Relaxed structures: GaGeTe

One point defect at a time was put into a sheet of GaGeTe: Ga vacancy; Te-on-Ge antisite; Ge-on-Te antisite. The perfect cell has 24 atoms. Its lattice was held, and the atoms relaxed.

A sheet of GaGeTe, relaxed in PBE (GPAW):
24
Lattice="8.2325 0 0 -4.1163 7.1296 0 0 0 21.2478" pbc="T T F"
Te 0 0 6.47
Te 4.116 0 6.47
Te -2.058 3.565 6.47
Te 2.058 3.565 6.47
Ga 0 2.377 7.744
Ga 4.116 2.377 7.744
Ga -2.058 5.941 7.744
Ga 2.058 5.941 7.744
Ge 0 2.377 10.219
Ge 4.116 2.377 10.219
Ge -2.058 5.941 10.219
Ge 2.058 5.941 10.219
Ge 2.058 1.188 11.028
Ge 6.174 1.188 11.028
Ge 0 4.753 11.028
Ge 4.116 4.753 11.028
Ga 2.058 1.188 13.504
Ga 6.174 1.188 13.504
Ga 0 4.753 13.504
Ga 4.116 4.753 13.504
Te 0 0 14.777
Te 4.116 0 14.777
Te -2.058 3.565 14.777
Te 2.058 3.565 14.777

A neutral Ga vacancy in a sheet of GaGeTe, 24-atom cell, spin-polarized, relaxed in PBE (GPAW):
23
Lattice="8.2325 0 0 -4.1163 7.1296 0 0 0 21.2478" pbc="T T F"
Te -0.008 0.138 6.492
Te 4.117 0.138 6.492
Te 2.055 3.675 6.463
Te -2.062 3.823 6.607
Ga -0.007 2.51 7.746
Ga 4.116 2.51 7.746
Ga 2.055 6.046 7.75
Ga -2.062 6.225 7.898
Ge -0.078 2.548 10.212
Ge 4.188 2.548 10.212
Ge 2.055 6.013 10.216
Ge -2.062 6.241 10.418
Ge -0.046 4.9 11.046
Ge 4.155 4.9 11.046
Ge 6.171 1.239 11.058
Ge 2.055 1.59 11.115
Ga 6.171 0.995 13.536
Ga 0.085 4.49 13.474
Ga 4.024 4.49 13.474
Te 2.055 2.56 13.737
Te 6.171 3.394 14.743
Te 0.332 6.654 14.979
Te 3.777 6.654 14.979

A neutral Te-on-Ge antisite in a sheet of GaGeTe, 24-atom cell, relaxed in PBE (GPAW):
24
Lattice="8.2325 0 0 -4.1163 7.1296 0 0 0 21.2478" pbc="T T F"
Te -2.058 3.565 6.181
Te 2.058 3.58 6.461
Te 0.013 7.122 6.461
Te 4.103 7.122 6.461
Ga -0.077 2.421 7.626
Ga 4.193 2.421 7.626
Ga -2.058 5.853 7.626
Ga 2.058 5.941 7.753
Ge -0.261 2.527 10.099
Ge 4.377 2.527 10.099
Ge -2.058 5.64 10.099
Ge 2.058 5.941 10.233
Te 2.058 1.188 10.923
Ge 6.174 1.158 11.094
Ge 0.026 4.768 11.094
Ge 4.09 4.768 11.094
Ga 6.174 1.179 13.584
Ga 0.008 4.758 13.584
Ga 4.108 4.758 13.584
Ga 2.058 1.188 13.741
Te -2.058 3.565 14.827
Te 2.058 3.643 14.909
Te 0.068 7.091 14.909
Te 4.049 7.091 14.909

A neutral Ge-on-Te antisite in a sheet of GaGeTe, 24-atom cell, relaxed in PBE (GPAW):
24
Lattice="8.2325 0 0 -4.1163 7.1296 0 0 0 21.2478" pbc="T T F"
Te 0 0 6.49
Te -2.054 3.567 6.49
Te 2.054 3.567 6.49
Te 0 7.124 6.49
Ga 4.116 2.377 7.745
Ga 0 2.371 7.769
Ga -2.063 5.944 7.769
Ga 2.063 5.944 7.769
Ge 0 2.374 10.246
Ge 4.116 2.377 10.229
Ge -2.06 5.942 10.246
Ge 2.06 5.942 10.246
Ge 2.058 1.188 11.047
Ge 6.174 1.188 11.047
Ge 0 4.753 11.05
Ge 4.116 4.753 11.047
Ga 0 4.753 13.532
Ga 2.046 1.181 13.572
Ga 6.187 1.181 13.572
Ga 4.116 4.767 13.572
Ge 0 0 14.16
Te 4.116 0.001 14.799
Te 2.059 3.564 14.799
Te 6.173 3.564 14.799
